Relaxed structures: In3GaSb4

In In3GaSb4, every Sb atom was replaced by N, As or Bi. Each began in the structure of In3GaSb4, and the atoms and the lattice relaxed within its symmetry.

In3GaSb4 (R-3m), unstable to distortion according to a learned potential, relaxed in PBEsol (VASP):
{"group": "R-3m", "cell": {"a": 4.244, "c": 40.589}, "sites": [["Ga", "3b", 0, 0, 0.5], ["In", "3a", 0, 0, 0], ["In", "6c", 0, 0, 0.2475], ["Sb", "6c", 0, 0, 0.13], ["Sb", "6c", 0, 0, 0.3765]]}

In3GaN4 (R-3m), relaxed in r2SCAN (VASP):
{"group": "R-3m", "cell": {"a": 3.222, "c": 31.652}, "sites": [["Ga", "3b", 0, 0, 0.5], ["In", "3a", 0, 0, 0], ["In", "6c", 0, 0, 0.2472], ["N", "6c", 0, 0, 0.13], ["N", "6c", 0, 0, 0.3764]]}

In3GaAs4 (R-3m), unstable to distortion according to a learned potential, relaxed in r2SCAN (VASP):
{"group": "R-3m", "cell": {"a": 3.959, "c": 38.868}, "sites": [["As", "6c", 0, 0, 0.1296], ["As", "6c", 0, 0, 0.3761], ["Ga", "3b", 0, 0, 0.5], ["In", "3a", 0, 0, 0], ["In", "6c", 0, 0, 0.2477]]}

In3GaAs4 (R-3m), unstable to distortion according to a learned potential, relaxed in PBEsol (VASP):
{"group": "R-3m", "cell": {"a": 3.937, "c": 38.609}, "sites": [["As", "6c", 0, 0, 0.13], ["As", "6c", 0, 0, 0.3762], ["Ga", "3b", 0, 0, 0.5], ["In", "3a", 0, 0, 0], ["In", "6c", 0, 0, 0.2475]]}

In3GaBi4 (R-3m), unstable to distortion according to a learned potential, relaxed in r2SCAN (VASP):
{"group": "R-3m", "cell": {"a": 4.392, "c": 42.395}, "sites": [["Bi", "6c", 0, 0, 0.1298], ["Bi", "6c", 0, 0, 0.3763], ["Ga", "3b", 0, 0, 0.5], ["In", "3a", 0, 0, 0], ["In", "6c", 0, 0, 0.2479]]}

In3GaBi4 (R-3m), unstable to distortion according to a learned potential, relaxed in PBEsol (VASP):
{"group": "R-3m", "cell": {"a": 4.372, "c": 41.646}, "sites": [["Bi", "6c", 0, 0, 0.13], ["Bi", "6c", 0, 0, 0.3765], ["Ga", "3b", 0, 0, 0.5], ["In", "3a", 0, 0, 0], ["In", "6c", 0, 0, 0.2476]]}

In3GaBi4 (R-3m), held on the lattice of In3GaSb4, relaxed in r2SCAN (VASP):
{"group": "R-3m", "cell": {"a": 4.262, "c": 41.286}, "sites": [["Bi", "6c", 0, 0, 0.1296], ["Bi", "6c", 0, 0, 0.3763], ["Ga", "3b", 0, 0, 0.5], ["In", "3a", 0, 0, 0], ["In", "6c", 0, 0, 0.2478]]}

In3GaBi4 (R-3m), held on the lattice of In3GaSb4, relaxed in PBEsol (VASP):
{"group": "R-3m", "cell": {"a": 4.244, "c": 40.591}, "sites": [["Bi", "6c", 0, 0, 0.1298], ["Bi", "6c", 0, 0, 0.3764], ["Ga", "3b", 0, 0, 0.5], ["In", "3a", 0, 0, 0], ["In", "6c", 0, 0, 0.2475]]}
